Relaxed structures: ScPO4

In ScPO4, one P atom in 6 was replaced by Si, Ge or As. All runs used one cell of 36 atoms, in which the atoms and the lattice relaxed.

Si substituting for P in ScPO4 (I41/amd), 1 in 6, spin-polarized, relaxed in r2SCAN (VASP):
{"group": "I-4m2", "cell": {"a": 6.604, "c": 17.508}, "sites": [["O", "8i", 0, 0.1794, 0.6112], ["O", "8i", 0, 0.1804, 0.2776], ["O", "8i", 0, 0.187, 0.9404], ["O", "8i", 0, 0.3196, 0.8049], ["O", "8i", 0, 0.3197, 0.4726], ["O", "8i", 0, 0.3204, 0.1386], ["P", "2d", 0, 0.5, 0.75], ["P", "4e", 0, 0, 0.3331], ["P", "4f", 0, 0.5, 0.0826], ["Sc", "2b", 0, 0, 0.5], ["Sc", "2c", 0, 0.5, 0.25], ["Sc", "4e", 0, 0, 0.1658], ["Sc", "4f", 0, 0.5, 0.5855], ["Si", "2a", 0, 0, 0]]}

Si substituting for P in ScPO4 (I41/amd), 1 in 6, spin-polarized, relaxed in PBEsol (VASP):
{"group": "I-4m2", "cell": {"a": 6.594, "c": 17.471}, "sites": [["O", "8i", 0, 0.1803, 0.6106], ["O", "8i", 0, 0.1815, 0.2768], ["O", "8i", 0, 0.1879, 0.9395], ["O", "8i", 0, 0.3185, 0.8055], ["O", "8i", 0, 0.3185, 0.4732], ["O", "8i", 0, 0.3198, 0.1394], ["P", "2d", 0, 0.5, 0.75], ["P", "4e", 0, 0, 0.3328], ["P", "4f", 0, 0.5, 0.0827], ["Sc", "2b", 0, 0, 0.5], ["Sc", "2c", 0, 0.5, 0.25], ["Sc", "4e", 0, 0, 0.1648], ["Sc", "4f", 0, 0.5, 0.5852], ["Si", "2a", 0, 0, 0]]}

Ge substituting for P in ScPO4 (I41/amd), 1 in 6, spin-polarized, relaxed in r2SCAN (VASP):
{"group": "I-4m2", "cell": {"a": 6.617, "c": 17.69}, "sites": [["Ge", "2a", 0, 0, 0], ["O", "8i", 0, 0.1789, 0.6117], ["O", "8i", 0, 0.1803, 0.278], ["O", "8i", 0, 0.1938, 0.9342], ["O", "8i", 0, 0.3193, 0.8036], ["O", "8i", 0, 0.3197, 0.472], ["O", "8i", 0, 0.3215, 0.1386], ["P", "2d", 0, 0.5, 0.75], ["P", "4e", 0, 0, 0.333], ["P", "4f", 0, 0.5, 0.0827], ["Sc", "2b", 0, 0, 0.5], ["Sc", "2c", 0, 0.5, 0.25], ["Sc", "4e", 0, 0, 0.1666], ["Sc", "4f", 0, 0.5, 0.5872]]}

Ge substituting for P in ScPO4 (I41/amd), 1 in 6, spin-polarized, relaxed in PBEsol (VASP):
{"group": "I-4m2", "cell": {"a": 6.607, "c": 17.646}, "sites": [["Ge", "2a", 0, 0, 0], ["O", "8i", 0, 0.1798, 0.6109], ["O", "8i", 0, 0.1813, 0.2773], ["O", "8i", 0, 0.194, 0.9336], ["O", "8i", 0, 0.3183, 0.8043], ["O", "8i", 0, 0.3187, 0.4727], ["O", "8i", 0, 0.3206, 0.1395], ["P", "2d", 0, 0.5, 0.75], ["P", "4e", 0, 0, 0.333], ["P", "4f", 0, 0.5, 0.0828], ["Sc", "2b", 0, 0, 0.5], ["Sc", "2c", 0, 0.5, 0.25], ["Sc", "4e", 0, 0, 0.1664], ["Sc", "4f", 0, 0.5, 0.587]]}

As substituting for P in ScPO4 (I41/amd), 1 in 6, relaxed in r2SCAN (VASP):
{"group": "I-4m2", "cell": {"a": 6.621, "c": 17.58}, "sites": [["As", "2a", 0, 0, 0], ["O", "8i", 0, 0.1793, 0.6108], ["O", "8i", 0, 0.1794, 0.2781], ["O", "8i", 0, 0.1896, 0.9366], ["O", "8i", 0, 0.3202, 0.8048], ["O", "8i", 0, 0.3207, 0.4721], ["O", "8i", 0, 0.3208, 0.1394], ["P", "2d", 0, 0.5, 0.75], ["P", "4e", 0, 0, 0.3339], ["P", "4f", 0, 0.5, 0.0836], ["Sc", "2b", 0, 0, 0.5], ["Sc", "2c", 0, 0.5, 0.25], ["Sc", "4e", 0, 0, 0.1698], ["Sc", "4f", 0, 0.5, 0.5855]]}

As substituting for P in ScPO4 (I41/amd), 1 in 6, relaxed in PBEsol (VASP):
{"group": "I-4m2", "cell": {"a": 6.615, "c": 17.536}, "sites": [["As", "2a", 0, 0, 0], ["O", "8i", 0, 0.1801, 0.61], ["O", "8i", 0, 0.1802, 0.2774], ["O", "8i", 0, 0.1901, 0.9355], ["O", "8i", 0, 0.3194, 0.8055], ["O", "8i", 0, 0.32, 0.4729], ["O", "8i", 0, 0.32, 0.1403], ["P", "2d", 0, 0.5, 0.75], ["P", "4e", 0, 0, 0.3339], ["P", "4f", 0, 0.5, 0.0837], ["Sc", "2b", 0, 0, 0.5], ["Sc", "2c", 0, 0.5, 0.25], ["Sc", "4e", 0, 0, 0.1699], ["Sc", "4f", 0, 0.5, 0.5855]]}
